Relaxed structures: Zr2As3Se

One point defect at a time was put into Zr2As3Se: As vacancy (5-fold site); Zr vacancy (next to 8 As and 1 Se); H interstitial. The perfect cell has 24 atoms. Its lattice was held, and the atoms relaxed.

Zr2As3Se (P4mm), relaxed in PBEsol (GPAW):
{"group": "P4mm", "cell": {"a": 3.763, "c": 8.012}, "sites": [["As", "1b", 0.5, 0.5, 0.3789], ["As", "2c", 0, 0.5, 0.9999], ["Se", "1a", 0, 0, 0.6196], ["Zr", "1a", 0, 0, 0.2661], ["Zr", "1b", 0.5, 0.5, 0.7355]]}

A neutral As vacancy (5-fold site) in Zr2As3Se (P4mm), 24-atom cell, relaxed in PBEsol (GPAW):
{"group": "I4mm", "cell": {"a": 7.527, "c": 16.023}, "sites": [["As", "2a", 0, 0, 0.0578], ["As", "4b", 0, 0.5, 0.0609], ["As", "8d", 0, 0.248, 0.7476], ["As", "8d", 0, 0.2487, 0.2507], ["Se", "8c", 0.2455, 0.2455, 0.4423], ["Zr", "2a", 0, 0, 0.3827], ["Zr", "2a", 0, 0, 0.8811], ["Zr", "4b", 0, 0.5, 0.3813], ["Zr", "8c", 0.2419, 0.2419, 0.1178]]}

A neutral Zr vacancy (next to 8 As and 1 Se) in Zr2As3Se (P4mm), 24-atom cell, relaxed in PBEsol (GPAW):
{"group": "I4mm", "cell": {"a": 7.527, "c": 16.023}, "sites": [["As", "8c", 0.2496, 0.2496, 0.3114], ["As", "8d", 0, 0.244, 0.497], ["As", "8d", 0, 0.2518, 0.0005], ["Se", "2a", 0, 0, 0.1949], ["Se", "2a", 0, 0, 0.6924], ["Se", "4b", 0, 0.5, 0.1907], ["Zr", "2a", 0, 0, 0.8643], ["Zr", "4b", 0, 0.5, 0.3654], ["Zr", "8c", 0.2487, 0.2487, 0.1333]]}

A neutral H interstitial in Zr2As3Se (P4mm), 24-atom cell, relaxed in PBEsol (GPAW):
25
Lattice="0 -7.5266 0 -7.5266 0 0 3.7633 -3.7633 -8.0116" pbc="T T T"
As -3.765 -9.408 -7.974
As 0.002 -9.408 -7.974
As -1.882 -7.527 -7.984
As 1.882 -7.527 -7.967
As -3.765 -5.645 -7.974
As 0.002 -5.645 -7.974
As -1.882 -3.763 -7.98
As 1.882 -3.763 -7.972
Zr -3.721 -7.527 -5.855
Zr -0.042 -7.527 -5.855
Zr -3.735 -3.763 -5.861
Zr -0.028 -3.763 -5.861
H 1.882 -7.527 -5.077
As 1.882 -9.477 -4.883
As -1.882 -9.408 -4.932
As -1.882 -5.645 -4.932
As 1.882 -5.576 -4.883
Se -3.757 -7.527 -2.999
Se -0.006 -7.527 -2.999
Se -3.762 -3.763 -2.999
Se -0.002 -3.763 -2.999
Zr -5.645 -5.647 -2.06
Zr -1.882 -5.642 -2.071
Zr -5.645 -1.879 -2.06
Zr -1.882 -1.885 -2.071
